Ge4C (R3m)

This crystal was derived from Ge4Si (R3m; itself made from Ge by substitution) by replacing Si by C.

The geometry is from r2SCAN (our DFT code, 500 eV cutoff) under symmetry constraints. Values from the machine-learned potential MACE-MPA-0 and the hybrid HSE06 (our DFT code) follow a separate relaxation.

Computing times, on virtual CPUs of a shared AMD EPYC server
Method | k-points | One run
r2SCAN (our DFT code) | 8×8×8 | 1.7 min on 1 CPU
MN15-L (VASP) | 8×8×8 | not given
r2SCAN+SOC (our DFT code) | 8×8×8 | 5.5 min on 2 CPUs
HSE06 (our DFT code) | 8×8×8 | 1.7 min on 16 CPUs
MACE-MPA-0 | n/a | under 1 s on 1 CPU
One run is the wall time to compute the 10-atom cell from scratch, at fixed geometry with those k-points, plus any analysis of its bands, orbitals and charges, which differs between methods.

The formation energy's elemental references include diamond-cubic C. HSE06 tends to make a metal's bands too wide and its moments too large, so a GGA is often nearer to measurement. The density of states is a broadened average over interpolated bands, and can be 20% or more from the value at the Fermi level itself.

The crystal is trigonal (R3m). Its primitive cell in JSON:
{"lattice_angstrom": [[-3.7207, 0.0, 0.0], [1.8603, -3.2222, 0.0], [1.8603, 1.0741, 15.3531]], "species": ["C", "C", "Ge", "Ge", "Ge", "Ge", "Ge", "Ge", "Ge", "Ge"], "fractional": [[0.2053, 0.6026, 0.8079], [0.7987, 0.3994, 0.1981], [0.0003, 0.0001, 0.0004], [0.2919, 0.646, 0.9379], [0.5131, 0.2566, 0.7697], [0.4068, 0.2034, 0.6102], [0.6988, 0.8494, 0.5482], [0.5937, 0.7968, 0.3905], [0.8851, 0.4426, 0.3277], [0.1063, 0.0531, 0.1594]]}

At 0 K, r2SCAN finds no imaginary vibration at the zone centre. In r2SCAN it is unstable against its elements.

Property | Method and value
Formation energy (eV/atom) | r2SCAN gives 0.489, MACE-MPA-0 gives 0.427, HSE06 gives 0.530
Volume per atom (Å³) | r2SCAN gives 18.41, MACE-MPA-0 gives 18.29, HSE06 gives 18.36
Bulk modulus (GPa) | MACE-MPA-0 gives 85
Density of states at E_F (states/eV per atom) | r2SCAN gives 0.10

It has no band gap in r2SCAN.